Relaxed structures: La9In3C2

One point defect at a time was put into La9In3C2: In vacancy (site 2 of 2); In-on-La antisite (14-fold site); In interstitial. The perfect cell has 28 atoms. Its lattice was held, and the atoms relaxed.

A neutral In vacancy (site 2 of 2) in La9In3C2 (P-3m1), 28-atom cell, relaxed in r2SCAN:
27
Lattice="7.3261 0 0 -3.6631 6.3446 0 0 0 18.0663" pbc="T T T"
La 5.53 3.103 0.02
La 1.869 3.238 0.02
La -0.081 6.344 0.02
In 3.66 6.343 0.009
C -0.003 4.228 1.68
La 0.026 2.066 2.901
La -1.889 5.285 2.901
La 1.856 5.334 2.901
In 3.66 2.113 3.036
La 2.417 0.406 6.005
La 5.76 1.89 6.005
La 2.804 4.044 6.005
C 3.66 2.113 7.421
In 3.66 6.343 8.952
La 3.952 0.075 9.073
La 1.75 2.88 9.073
La 5.28 3.385 9.073
C -0.003 4.228 10.748
La -0.116 2.131 11.973
In 3.66 2.113 12.026
La 1.87 5.179 11.973
La -1.762 5.375 11.973
La 5.456 1.026 15.141
La 1.821 1.102 15.141
In -0.003 4.228 15.075
La 3.704 4.213 15.141
C 3.66 2.113 16.395

A neutral In vacancy (site 2 of 2) in La9In3C2 (P-3m1), 28-atom cell, relaxed in PBEsol:
27
Lattice="7.171 0 0 -3.5855 6.2103 0 0 0 17.6807" pbc="T T T"
La 3.518 0 0.019
La 5.407 3.046 0.019
La 1.824 3.159 0.019
In 3.583 6.209 0.006
C -0.003 4.139 1.668
La 0.033 1.996 2.864
La -1.876 5.179 2.864
La 1.836 5.241 2.864
In 3.583 2.069 2.984
La 2.333 0.393 5.874
La 5.659 1.824 5.874
La 2.756 3.989 5.874
C 3.583 2.069 7.218
In 3.583 6.209 8.757
La 3.805 0.067 8.887
La 1.739 2.877 8.887
La 5.206 3.261 8.887
C -0.003 4.139 10.5
La -0.068 2.065 11.73
La 1.826 5.119 11.73
La -1.766 5.232 11.73
In 3.583 2.069 11.779
In -0.003 4.139 14.74
La 5.361 1.007 14.791
La 1.775 1.06 14.791
La 3.613 4.139 14.791
C 3.583 2.069 16.039

A neutral In-on-La antisite (14-fold site) in La9In3C2 (P-3m1), 28-atom cell, relaxed in r2SCAN:
28
Lattice="7.3261 0 0 -3.6631 6.3446 0 0 0 18.0663" pbc="T T T"
In 0.169 0.229 0.13
In 3.378 0.706 0.334
C 0.06 4.016 1.775
La 1.777 5.52 2.696
La -1.677 5.314 2.897
La 0.185 2.114 3.023
In 3.731 2.294 3.044
La 5.415 0.997 6.046
In -0.021 4.187 6.033
La 3.611 4.171 6.026
La 1.846 0.987 6.093
C 3.632 2.091 7.341
La 1.815 3.105 9.039
La 5.477 3.118 8.993
La -0.003 6.266 9.018
In 3.627 6.281 9.01
C -0.038 4.132 10.677
La -0.065 2.009 11.982
In 3.614 1.99 11.953
La -1.818 5.221 11.987
La 1.688 5.207 12.084
La 3.705 3.848 14.798
In -0.049 4.003 14.901
La 1.842 0.84 15.413
La 5.474 0.846 15.556
C 3.6 2.253 16.587
La 1.7 3.731 17.852
La -1.837 3.501 18.061

A neutral In-on-La antisite (14-fold site) in La9In3C2 (P-3m1), 28-atom cell, relaxed in PBEsol:
28
Lattice="7.171 0 0 -3.5855 6.2103 0 0 0 17.6807" pbc="T T T"
In 0.114 0.255 0.12
In 3.363 0.628 0.3
C 0.038 3.936 1.76
La 1.732 5.387 2.708
La -1.686 5.244 2.835
La 0.109 2.053 3.013
In 3.62 2.259 2.967
La 1.811 0.968 5.922
La 5.319 0.956 5.916
In -0.014 4.101 5.89
La 3.557 4.108 5.893
C 3.565 2.048 7.191
La 1.779 3.027 8.838
La 5.365 3.042 8.809
La -0.012 6.133 8.828
In 3.559 6.135 8.821
C -0.026 4.035 10.464
La -0.044 1.932 11.722
In 3.552 1.94 11.733
La -1.78 5.101 11.758
La 1.706 5.099 11.8
La 3.598 3.828 14.493
In -0.039 3.923 14.585
La 1.801 0.843 15.04
La 5.338 0.847 15.134
C 3.529 2.207 16.23
La 1.687 3.625 17.515
La -1.78 3.439 17.656

A neutral In interstitial in La9In3C2 (P-3m1), 28-atom cell, relaxed in r2SCAN:
{"group": "C2/m", "cell": {"a": 12.689, "b": 7.326, "c": 18.066, "beta": 90.0}, "sites": [["C", "4i", 0.1626, 0, 0.3477], ["C", "4i", 0.1768, 0, 0.8324], ["In", "2a", 0, 0, 0], ["In", "4i", 0.0009, 0.5, 0.7391], ["In", "4i", 0.1682, 0, 0.5813], ["In", "4i", 0.17, 0, 0.0999], ["La", "4i", 0.0064, 0, 0.7438], ["La", "4i", 0.1716, 0.5, 0.585], ["La", "4i", 0.1743, 0.5, 0.0788], ["La", "8j", 0.0816, 0.2487, 0.4172], ["La", "8j", 0.0963, 0.2801, 0.8915], ["La", "8j", 0.2409, 0.256, 0.256]]}

A neutral In interstitial in La9In3C2 (P-3m1), 28-atom cell, relaxed in PBEsol:
{"group": "C2/m", "cell": {"a": 12.421, "b": 7.171, "c": 17.681, "beta": 90.0}, "sites": [["C", "4i", 0.1626, 0, 0.3477], ["C", "4i", 0.1759, 0, 0.8334], ["In", "2a", 0, 0, 0], ["In", "4i", 0.0016, 0.5, 0.7369], ["In", "4i", 0.1692, 0, 0.5808], ["In", "4i", 0.1699, 0, 0.1013], ["La", "4i", 0.0052, 0, 0.7435], ["La", "4i", 0.1709, 0.5, 0.583], ["La", "4i", 0.1732, 0.5, 0.0776], ["La", "8j", 0.0798, 0.2475, 0.4205], ["La", "8j", 0.0956, 0.2823, 0.8909], ["La", "8j", 0.2407, 0.2562, 0.2576]]}
